Relaxed structures: CoAs3

One point defect at a time was put into CoAs3: As-on-Co antisite; As vacancy; Co interstitial. The perfect cell has 32 atoms. Its lattice was held, and the atoms relaxed.

A neutral As-on-Co antisite in CoAs3 (Im-3), 32-atom cell, relaxed in PBE (VASP):
{"group": "R-3", "cell": {"a": 11.692, "c": 14.32}, "sites": [["As", "3b", 0, 0, 0.5], ["As", "18f", 0.0107, 0.8356, 0.0862], ["As", "18f", 0.0173, 0.8194, 0.5882], ["As", "18f", 0.0516, 0.45, 0.3535], ["As", "18f", 0.0599, 0.2705, 0.1886], ["Co", "3a", 0, 0, 0], ["Co", "9d", 0, 0.5, 0.5], ["Co", "9e", 0, 0.5, 0]]}

A neutral As vacancy in CoAs3 (Im-3), 32-atom cell, spin-polarized, relaxed in PBE (VASP):
31
Lattice="0 -5.8459 -5.8459 8.2674 0 0 0 -5.8459 5.8459" pbc="T T T"
As 5.857 -5.031 -5.031
Co 6.204 -5.847 -2.96
As 4.117 -6.954 -2.929
Co 2.036 -5.871 -2.881
As 0.017 -4.718 -2.937
As 5.372 -3.857 -2.011
As 2.861 -3.845 -2.012
As 4.117 -8.775 -1.108
As 8.263 -2.865 -1.095
As 6.937 -6.752 -0.906
As 1.305 -6.738 -0.892
As 5.382 -0.9 -0.9
As 2.755 -0.659 -0.659
Co 6.204 -8.806 -0.001
Co 2.036 -8.727 -0.025
Co 2.061 -2.909 -0.008
Co 6.186 -2.941 -0.011
As 1.31 -4.95 0.896
As 6.952 -4.974 0.872
As 0.017 -8.783 1.128
As 4.117 -2.968 1.089
As 2.861 -7.858 2.001
As 5.372 -7.857 1.989
As 1.244 -1.998 1.995
As 7.001 -2.025 1.985
Co 2.061 -5.854 2.937
Co 6.186 -5.857 2.905
As 4.117 -4.757 2.878
As 8.263 -6.941 2.981
As 1.244 -3.851 3.848
As 7.001 -3.861 3.821

A neutral Co interstitial in CoAs3 (Im-3), 32-atom cell, spin-polarized, relaxed in PBE (VASP):
33
Lattice="0 -5.8459 -5.8459 8.2674 0 0 0 -5.8459 5.8459" pbc="T T T"
Co 2.149 -5.814 -2.959
Co 6.045 -5.814 -2.959
As 8.231 -4.612 -2.955
As 4.097 -7.019 -2.942
Co 8.231 -6.767 -2.387
As 2.847 -3.825 -2.026
As 5.347 -3.825 -2.026
As 4.097 -8.799 -1.162
As 8.231 -2.837 -1.115
As 1.607 -6.693 -0.849
As 6.588 -6.693 -0.849
Co 2.072 -8.788 -0.016
Co 6.122 -8.788 -0.016
Co 2.027 -2.924 -0.035
Co 6.167 -2.924 -0.035
As 2.8 -10.811 0.852
As 5.394 -10.811 0.852
As 1.276 -4.959 0.867
As 6.919 -4.959 0.867
As 8.231 -8.752 1.014
As 4.097 -3.009 1.048
As 2.847 -7.852 1.982
As 5.347 -7.852 1.982
As 1.342 -2.029 1.986
As 6.853 -2.029 1.986
As 4.097 -4.777 2.828
As 8.231 -6.946 2.923
Co 2.026 -5.856 2.894
Co 6.168 -5.856 2.894
As 1.237 -3.864 3.839
As 6.957 -3.864 3.839
As 2.788 -6.732 4.927
As 5.406 -6.732 4.927
